Relaxed structures: Ga2TeSe

Sheets with different numbers of (0001) layers were taken from layered Ga2TeSe, stacked as in the bulk. Each sheet stands free in vacuum, and its atoms and in-plane lattice relaxed.

A sheet of Ga2TeSe (P63mc), 1 layer, relaxed in r2SCAN+D3(BJ):
4
Lattice="3.919 0 0 -1.9595 3.3939 0 0 0 17.8941" pbc="T T F"
Se 0 2.263 6.531
Ga 1.959 1.131 7.615
Ga 1.959 1.131 10.044
Te 0 2.263 11.367

A sheet of Ga2TeSe (P63mc), 2 layers, relaxed in r2SCAN+D3(BJ):
8
Lattice="3.9193 0 0 -1.9596 3.3942 0 0 0 26.027" pbc="T T F"
Se 0 2.263 6.459
Ga 1.96 1.131 7.542
Ga 1.96 1.131 9.971
Te 0 2.263 11.293
Se 1.96 1.131 14.739
Ga 0 2.263 15.822
Ga 0 2.263 18.25
Te 1.96 1.131 19.572

A sheet of Ga2TeSe (P63mc), 3 layers, relaxed in r2SCAN+D3(BJ):
12
Lattice="3.9194 0 0 -1.9597 3.3943 0 0 0 34.1599" pbc="T T F"
Se 0 2.263 6.386
Ga 1.96 1.131 7.469
Ga 1.96 1.131 9.898
Te 0 2.263 11.219
Se 1.96 1.131 14.668
Ga 0 2.263 15.749
Ga 0 2.263 18.176
Te 1.96 1.131 19.497
Se 0 2.263 22.945
Ga 1.96 1.131 24.028
Ga 1.96 1.131 26.456
Te 0 2.263 27.778

A sheet of Ga2TeSe (P63mc), 4 layers, relaxed in r2SCAN+D3(BJ):
16
Lattice="3.9195 0 0 -1.9597 3.3944 0 0 0 42.2929" pbc="T T F"
Se 0 2.263 6.316
Ga 1.96 1.131 7.399
Ga 1.96 1.131 9.828
Te 0 2.263 11.149
Se 1.96 1.131 14.598
Ga 0 2.263 15.679
Ga 0 2.263 18.106
Te 1.96 1.131 19.427
Se 0 2.263 22.871
Ga 1.96 1.131 23.952
Ga 1.96 1.131 26.379
Te 0 2.263 27.7
Se 1.96 1.131 31.148
Ga 0 2.263 32.231
Ga 0 2.263 34.659
Te 1.96 1.131 35.981

A sheet of Ga2TeSe (P63mc), 4 layers, relaxed in PBE+D3(BJ):
16
Lattice="3.9337 0 0 -1.9669 3.4067 0 0 0 42.2929" pbc="T T F"
Se 0 2.271 6.511
Ga 1.967 1.136 7.616
Ga 1.967 1.136 10.059
Te 0 2.271 11.401
Se 1.967 1.136 14.647
Ga 0 2.271 15.75
Ga 0 2.271 18.191
Te 1.967 1.136 19.532
Se 0 2.271 22.765
Ga 1.967 1.136 23.868
Ga 1.967 1.136 26.309
Te 0 2.271 27.65
Se 1.967 1.136 30.894
Ga 0 2.271 31.999
Ga 0 2.271 34.441
Te 1.967 1.136 35.787
